Relaxed structures: Ru3PtNi3Ge4

One point defect at a time was put into Ru3PtNi3Ge4: Ni vacancy (site 3 of 3); Ge vacancy (8-fold site); Ru-on-Ge antisite (8-fold site). The perfect cell has 33 atoms. Its lattice was held, and the atoms relaxed.

Ru3PtNi3Ge4 (P3m1), relaxed in r2SCAN:
{"group": "P3m1", "cell": {"a": 4.011, "c": 10.952}, "sites": [["Ge", "1b", "1/3", "2/3", 0.2485], ["Ge", "1b", "1/3", "2/3", 0.7187], ["Ge", "1c", "2/3", "1/3", 0.0141], ["Ge", "1c", "2/3", "1/3", 0.4765], ["Ni", "1a", 0, 0, 0.8967], ["Ni", "1b", "1/3", "2/3", 0.4993], ["Ni", "1c", "2/3", "1/3", 0.2393], ["Pt", "1c", "2/3", "1/3", 0.7868], ["Ru", "1a", 0, 0, 0.1193], ["Ru", "1a", 0, 0, 0.3716], ["Ru", "1a", 0, 0, 0.6293]]}

A neutral Ni vacancy (site 3 of 3) in Ru3PtNi3Ge4 (P3m1), 33-atom cell, relaxed in r2SCAN:
{"group": "P31m", "cell": {"a": 6.948, "c": 10.952}, "sites": [["Ge", "1a", 0, 0, 0.5347], ["Ge", "1a", 0, 0, 0.9817], ["Ge", "2b", "1/3", "2/3", 0.524], ["Ge", "2b", "1/3", "2/3", 0.9839], ["Ge", "3c", 0, 0.3066, 0.7513], ["Ge", "3c", 0, 0.3321, 0.282], ["Ni", "2b", "1/3", "2/3", 0.7651], ["Ni", "3c", 0, 0.3282, 0.5015], ["Ni", "3c", 0, 0.6638, 0.1019], ["Pt", "1a", 0, 0, 0.2092], ["Pt", "2b", "1/3", "2/3", 0.2117], ["Ru", "3c", 0, 0.6595, 0.6295], ["Ru", "3c", 0, 0.6651, 0.3705], ["Ru", "3c", 0, 0.6828, 0.8785]]}

A neutral Ni vacancy (site 3 of 3) in Ru3PtNi3Ge4 (P3m1), 33-atom cell, relaxed in PBEsol:
{"group": "P31m", "cell": {"a": 6.942, "c": 10.84}, "sites": [["Ge", "1a", 0, 0, 0.5297], ["Ge", "1a", 0, 0, 0.9804], ["Ge", "2b", "1/3", "2/3", 0.5216], ["Ge", "2b", "1/3", "2/3", 0.9849], ["Ge", "3c", 0, 0.3057, 0.7526], ["Ge", "3c", 0, 0.332, 0.2802], ["Ni", "2b", "1/3", "2/3", 0.7629], ["Ni", "3c", 0, 0.3301, 0.5019], ["Ni", "3c", 0, 0.6633, 0.1042], ["Pt", "1a", 0, 0, 0.2103], ["Pt", "2b", "1/3", "2/3", 0.2149], ["Ru", "3c", 0, 0.6614, 0.6291], ["Ru", "3c", 0, 0.6666, 0.3707], ["Ru", "3c", 0, 0.6789, 0.8784]]}

A neutral Ge vacancy (8-fold site) in Ru3PtNi3Ge4 (P3m1), 33-atom cell, relaxed in r2SCAN:
{"group": "P31m", "cell": {"a": 6.948, "c": 10.952}, "sites": [["Ge", "1a", 0, 0, 0.5311], ["Ge", "2b", "1/3", "2/3", 0.5282], ["Ge", "2b", "1/3", "2/3", 0.9851], ["Ge", "3c", 0, 0.3256, 0.2783], ["Ge", "3c", 0, 0.3296, 0.7718], ["Ni", "1a", 0, 0, 0.7652], ["Ni", "2b", "1/3", "2/3", 0.7553], ["Ni", "3c", 0, 0.3324, 0.4961], ["Ni", "3c", 0, 0.6647, 0.1016], ["Pt", "1a", 0, 0, 0.1915], ["Pt", "2b", "1/3", "2/3", 0.2092], ["Ru", "3c", 0, 0.656, 0.8803], ["Ru", "3c", 0, 0.6627, 0.3677], ["Ru", "3c", 0, 0.6697, 0.6273]]}

A neutral Ge vacancy (8-fold site) in Ru3PtNi3Ge4 (P3m1), 33-atom cell, relaxed in PBEsol:
{"group": "P31m", "cell": {"a": 6.942, "c": 10.84}, "sites": [["Ge", "1a", 0, 0, 0.5268], ["Ge", "2b", "1/3", "2/3", 0.5245], ["Ge", "2b", "1/3", "2/3", 0.986], ["Ge", "3c", 0, 0.3246, 0.277], ["Ge", "3c", 0, 0.3302, 0.7686], ["Ni", "1a", 0, 0, 0.7653], ["Ni", "2b", "1/3", "2/3", 0.7553], ["Ni", "3c", 0, 0.3329, 0.4977], ["Ni", "3c", 0, 0.6613, 0.1039], ["Pt", "1a", 0, 0, 0.1904], ["Pt", "2b", "1/3", "2/3", 0.2133], ["Ru", "3c", 0, 0.6575, 0.8806], ["Ru", "3c", 0, 0.6639, 0.3686], ["Ru", "3c", 0, 0.6697, 0.6278]]}

A neutral Ru-on-Ge antisite (8-fold site) in Ru3PtNi3Ge4 (P3m1), 33-atom cell, relaxed in r2SCAN:
{"group": "P31m", "cell": {"a": 6.948, "c": 10.952}, "sites": [["Ge", "1a", 0, 0, 0.5199], ["Ge", "2b", "1/3", "2/3", 0.5212], ["Ge", "2b", "1/3", "2/3", 0.9875], ["Ge", "3c", 0, 0.3298, 0.753], ["Ge", "3c", 0, 0.3327, 0.2814], ["Ni", "1a", 0, 0, 0.743], ["Ni", "2b", "1/3", "2/3", 0.7676], ["Ni", "3c", 0, 0.3298, 0.5026], ["Ni", "3c", 0, 0.6782, 0.1016], ["Pt", "1a", 0, 0, 0.2142], ["Pt", "2b", "1/3", "2/3", 0.2119], ["Ru", "1a", 0, 0, 0.9771], ["Ru", "3c", 0, 0.654, 0.6299], ["Ru", "3c", 0, 0.6662, 0.3743], ["Ru", "3c", 0, 0.6776, 0.8804]]}

A neutral Ru-on-Ge antisite (8-fold site) in Ru3PtNi3Ge4 (P3m1), 33-atom cell, relaxed in PBEsol:
{"group": "P31m", "cell": {"a": 6.942, "c": 10.84}, "sites": [["Ge", "1a", 0, 0, 0.5171], ["Ge", "2b", "1/3", "2/3", 0.5183], ["Ge", "2b", "1/3", "2/3", 0.9875], ["Ge", "3c", 0, 0.3305, 0.7535], ["Ge", "3c", 0, 0.3332, 0.2798], ["Ni", "1a", 0, 0, 0.7444], ["Ni", "2b", "1/3", "2/3", 0.7659], ["Ni", "3c", 0, 0.3303, 0.503], ["Ni", "3c", 0, 0.6786, 0.1039], ["Pt", "1a", 0, 0, 0.2169], ["Pt", "2b", "1/3", "2/3", 0.2137], ["Ru", "1a", 0, 0, 0.9792], ["Ru", "3c", 0, 0.6554, 0.6295], ["Ru", "3c", 0, 0.6663, 0.374], ["Ru", "3c", 0, 0.6784, 0.8802]]}
